Relaxed structures: ScZnAlO4

In ScZnAlO4, every Zn atom was replaced by Mg or Cd. Each began in the structure of ScZnAlO4, and the atoms and the lattice relaxed within its symmetry.

ScZnAlO4 (R3m), relaxed in r2SCAN (our DFT code):
{"group": "R3m", "cell": {"a": 3.217, "c": 25.265}, "sites": [["Al", "3a", 0, 0, 0.214], ["O", "3a", 0, 0, 0.1396], ["O", "3a", 0, 0, 0.288], ["O", "3a", 0, 0, 0.7025], ["O", "3a", 0, 0, 0.8815], ["Sc", "3a", 0, 0, 0.9946], ["Zn", "3a", 0, 0, 0.7797]]}

ScZnAlO4 (R3m), relaxed in LDA (SIESTA):
{"group": "R3m", "cell": {"a": 3.187, "c": 24.892}, "sites": [["Al", "3a", 0, 0, 0.2141], ["O", "3a", 0, 0, 0.1391], ["O", "3a", 0, 0, 0.2884], ["O", "3a", 0, 0, 0.7023], ["O", "3a", 0, 0, 0.8815], ["Sc", "3a", 0, 0, 0.9949], ["Zn", "3a", 0, 0, 0.7797]]}

ScMgAlO4 (R3m), relaxed in r2SCAN (our DFT code):
{"group": "R3m", "cell": {"a": 3.24, "c": 24.818}, "sites": [["Al", "3a", 0, 0, 0.7868], ["Mg", "3a", 0, 0, 0.2169], ["O", "3a", 0, 0, 0.121], ["O", "3a", 0, 0, 0.2966], ["O", "3a", 0, 0, 0.7123], ["O", "3a", 0, 0, 0.8619], ["Sc", "3a", 0, 0, 0.0044]]}

ScCdAlO4 (R3m), relaxed in r2SCAN (our DFT code):
{"group": "R3m", "cell": {"a": 3.283, "c": 26.512}, "sites": [["Al", "3a", 0, 0, 0.7829], ["Cd", "3a", 0, 0, 0.2239], ["O", "3a", 0, 0, 0.1129], ["O", "3a", 0, 0, 0.3046], ["O", "3a", 0, 0, 0.7125], ["O", "3a", 0, 0, 0.8518], ["Sc", "3a", 0, 0, 0.0115]]}

ScCdAlO4 (R3m), relaxed in PBEsol (our DFT code):
{"group": "R3m", "cell": {"a": 3.278, "c": 26.434}, "sites": [["Al", "3a", 0, 0, 0.2172], ["Cd", "3a", 0, 0, 0.7756], ["O", "3a", 0, 0, 0.1478], ["O", "3a", 0, 0, 0.2879], ["O", "3a", 0, 0, 0.6953], ["O", "3a", 0, 0, 0.8874], ["Sc", "3a", 0, 0, 0.9886]]}

ScCdAlO4 (R3m), relaxed in LDA (SIESTA):
{"group": "R3m", "cell": {"a": 3.251, "c": 26.148}, "sites": [["Al", "3a", 0, 0, 0.7827], ["Cd", "3a", 0, 0, 0.2243], ["O", "3a", 0, 0, 0.1126], ["O", "3a", 0, 0, 0.3048], ["O", "3a", 0, 0, 0.7119], ["O", "3a", 0, 0, 0.8523], ["Sc", "3a", 0, 0, 0.0112]]}

ScCdAlO4 (R3m), held on the lattice of ScZnAlO4, relaxed in r2SCAN (our DFT code):
{"group": "R3m", "cell": {"a": 3.217, "c": 25.266}, "sites": [["Al", "3a", 0, 0, 0.7826], ["Cd", "3a", 0, 0, 0.2242], ["O", "3a", 0, 0, 0.1124], ["O", "3a", 0, 0, 0.3049], ["O", "3a", 0, 0, 0.7118], ["O", "3a", 0, 0, 0.8524], ["Sc", "3a", 0, 0, 0.0116]]}

ScCdAlO4 (R3m), held on the lattice of ScZnAlO4, relaxed in PBEsol (our DFT code):
{"group": "R3m", "cell": {"a": 3.214, "c": 25.225}, "sites": [["Al", "3a", 0, 0, 0.2174], ["Cd", "3a", 0, 0, 0.7754], ["O", "3a", 0, 0, 0.1473], ["O", "3a", 0, 0, 0.2885], ["O", "3a", 0, 0, 0.6949], ["O", "3a", 0, 0, 0.8879], ["Sc", "3a", 0, 0, 0.9885]]}
